Computed properties of La4TiTeSe2 (I4/mmm)

This crystal was derived from La4SnSe3 (I4/mmm) by replacing 33.3% of the Se by Te in an ordered pattern, then replacing Sn by Ti.

How was it computed?
We optimised the atoms and lattice with plane-wave PBEsol in VASP, keeping the symmetry. For comparison we relaxed it with the machine-learned potential SevenNet-0.

Computing times, on virtual CPUs of a shared Intel Xeon server
Method | k-points | One run
PBEsol (VASP) | 8×8×8 | 4.8 min on 16 CPUs
SevenNet-0 | n/a | under 1 s on 1 CPU
One run is the wall time to compute the 8-atom cell from scratch, at fixed geometry with those k-points, plus any analysis of its bands, orbitals and charges, which differs between methods.

The density of states is a broadened average over interpolated bands, and can be 20% or more from the value at the Fermi level itself. The spins were started parallel, and another order may lie lower.

What does the calculation predict?
Formation energy (eV/atom): PBEsol gives −1.085, SevenNet-0 gives −1.023
Spin moment per atom (μB): PBEsol gives 0.37
Volume per atom (Å³): PBEsol gives 29.27, SevenNet-0 gives 31.87
Bulk modulus (GPa): SevenNet-0 gives 47
Density of states at E_F (states/eV per atom): PBEsol gives 0.87

It has no band gap in PBEsol, and the states at the Fermi level are mainly La d and Ti d. PBEsol in the program GPAW has no result, as it didn't converge within the allowed steps. OFR2 in the program VASP has no result, as it failed a test of convergence.

What is known of its stability?
At 0 K, SevenNet-0 finds it unstable, with imaginary vibration at the zone centre (down to 27i cm⁻¹).

Where are the atoms?
The crystal is tetragonal (I4/mmm). Its primitive cell in POSCAR format:
La4TiTeSe2
1.0
0 6.1185 -4.3747
0 6.1185 4.3747
4.3747 -6.1185 0
Te Se Ti La
1 2 1 4
Direct
0.5 0.5 0
0.75 0.25 0.5
0.25 0.75 0.5
0 0 0
0.5 0 0.5
0 0.5 0.5
0.2389 0.2389 0
0.7611 0.7611 0